Magnetic moments of RbLaVO4 (P4/nmm)

The starting structure is that of KLaTiO4 (P4/nmm), with Ti replaced by V, and K replaced by Rb.

Method
VASP relaxed the atoms and the lattice in PBE+U, with PBE PAW potentials (O, V_pv, Rb_sv, La), a 520 eV cutoff, Gaussian smearing of 0.05 eV, U = 3.25 eV on V d and 4×4×2 k-points along the computed cell's own vectors. r2SCAN was run once at that geometry, with no U, from the same starting spins. The spins are collinear and spin–orbit coupling is left out, so no moment has an orbital part. An atom's moment is the part within a sphere round it, so the atoms' moments needn't add up to the cell's. In a test, such moments on V to Ni lay typically 0.2 to 0.4 μB from measured ordered moments. In a test, a search of spin orders like the one below ended with antiparallel spins for three in four known antiferromagnets, and with parallel ones for seven in eight ferromagnets.

Computing times, on virtual CPUs of a shared Intel Xeon server
Method | k-points | Work | Runs | Total CPU time
PBE+U (VASP) | 4×4×2 | 1 cell of 28 atoms, relaxed | 8 | 7.5 h
r2SCAN (VASP) | 4×4×2 | 1 cell of 28 atoms, fixed geometry | 1 | 2.3 h
A total includes any relaxation, mostly from another method's geometry, and further runs for band edges, spin states, other properties or references, whose cells and meshes can differ.

The PBE+U formation energy is against the pure elements, each relaxed by the same method but with no U on V. It includes the fitted corrections of Wang et al. (2021) that the Materials Project uses: −0.687 eV for each O and −1.700 eV for each V. In a test on known compounds, such values lay typically 0.05 eV per atom from measured enthalpies, and over 0.18 in one case of ten. It doesn't show whether the crystal is stable against other compounds.

Structure
The crystal is tetragonal (P4/nmm). Its 28-atom cell in POSCAR format:
RbLaVO4
1.0
-3.9735 -3.9735 0
-3.9735 3.9735 0
0 0 -13.4199
O V Rb La
16 4 4 4
Direct
0 0 0.7835
0.5 0 0.7835
0.5 0 0.2165
0 0 0.2165
0.75 0.25 0.3694
0.75 0.75 0.6306
0.75 0.25 0.0715
0.75 0.75 0.9285
0.5 0.5 0.7835
0 0.5 0.7835
0 0.5 0.2165
0.5 0.5 0.2165
0.25 0.75 0.3694
0.25 0.25 0.6306
0.25 0.75 0.0715
0.25 0.25 0.9285
0.75 0.75 0.76
0.75 0.25 0.24
0.25 0.25 0.76
0.25 0.75 0.24
0.75 0.25 0.6032
0.75 0.75 0.3968
0.25 0.75 0.6032
0.25 0.25 0.3968
0.75 0.25 0.8956
0.75 0.75 0.1044
0.25 0.75 0.8956
0.25 0.25 0.1044

Spin moments in μB, in the same order of atoms:
PBE+U: 0.00 0.00 0.00 0.00 −0.07 −0.07 −0.01 −0.01 0.00 0.00 0.00 0.00 0.07 0.07 0.01 0.01 1.00 1.00 −1.00 −1.00 0.00 0.00 0.00 0.00 0.00 0.00 0.00 0.00
r2SCAN: 0.00 0.00 0.00 0.00 −0.08 −0.08 −0.01 −0.01 0.00 0.00 0.00 0.00 0.08 0.08 0.01 0.01 0.95 0.95 −0.95 −0.95 0.00 0.00 0.00 0.00 0.00 0.00 0.00 0.00

Results
Net spin moment of the 28-atom cell: PBE+U gives 0.00 μB, r2SCAN gives 0.00 μB
Formation energy: PBE+U gives −2.925 eV/atom
Volume: PBE+U gives 15.13 Å³ per atom

In PBE+U the state given has antiparallel spins that cancel, and a gap at the computed k-points. Its spins started with sizes of 3 μB on V. The cell was doubled to hold this order. The crystal was first relaxed from a start with parallel spins, and two other patterns of signs were then tried at that geometry. The lower lay 42 meV per atom of V below the first state, so it was relaxed in its turn and is the one given. The first had parallel spins, with a net moment of 4.00 μB for this cell. An order that wasn't tried may lie lower. The relaxation kept the symmetry of the atoms and their starting spins. Any distortions of under 0.02 Å were then averaged out.